Relaxed structures: SnSi3

Biaxial strain was applied to SnSi3 in the (010) plane. Positive strain is tensile. Indices refer to the conventional cell of the ordered crystal (Fmm2). On the tetragonal axes of the simpler crystal in which Si and Sn aren't told apart, (010) is of the type {110}. The atoms and the rest of the lattice relaxed, so that the only stress is the imposed one.

SnSi3 (Fmm2), -1.5% biaxial strain in the (010) plane, relaxed in PBEsol (GPAW):
{"group": "Fmm2", "cell": {"a": 3.961, "b": 9.743, "c": 10.008}, "sites": [["Si", "4a", 0, 0, 0.8371], ["Si", "8c", 0, 0.1839, 0.9912], ["Sn", "4a", 0, 0, 0.1804]]}

SnSi3 (Fmm2), -0.75% biaxial strain in the (010) plane, relaxed in PBEsol (GPAW):
{"group": "Fmm2", "cell": {"a": 3.991, "b": 9.679, "c": 10.084}, "sites": [["Si", "4a", 0, 0, 0.1637], ["Si", "8c", 0, 0.1838, 0.0087], ["Sn", "4a", 0, 0, 0.819]]}

SnSi3 (Fmm2), +0.75% biaxial strain in the (010) plane, relaxed in PBEsol (GPAW):
{"group": "Fmm2", "cell": {"a": 4.052, "b": 9.548, "c": 10.237}, "sites": [["Si", "4a", 0, 0, 0.8349], ["Si", "8c", 0, 0.1836, 0.9915], ["Sn", "4a", 0, 0, 0.1822]]}

SnSi3 (Fmm2), +1.5% biaxial strain in the (010) plane, relaxed in PBEsol (GPAW):
{"group": "Fmm2", "cell": {"a": 4.082, "b": 9.478, "c": 10.313}, "sites": [["Si", "4a", 0, 0, 0.8341], ["Si", "8c", 0, 0.1836, 0.9916], ["Sn", "4a", 0, 0, 0.1827]]}

SnSi3 (Fmm2), +1.5% biaxial strain in the (010) plane, other dimensions held, relaxed in PBEsol (GPAW):
{"group": "Fmm2", "cell": {"a": 4.082, "b": 9.614, "c": 10.313}, "sites": [["Si", "4a", 0, 0, 0.8349], ["Si", "8c", 0, 0.1834, 0.9914], ["Sn", "4a", 0, 0, 0.1822]]}
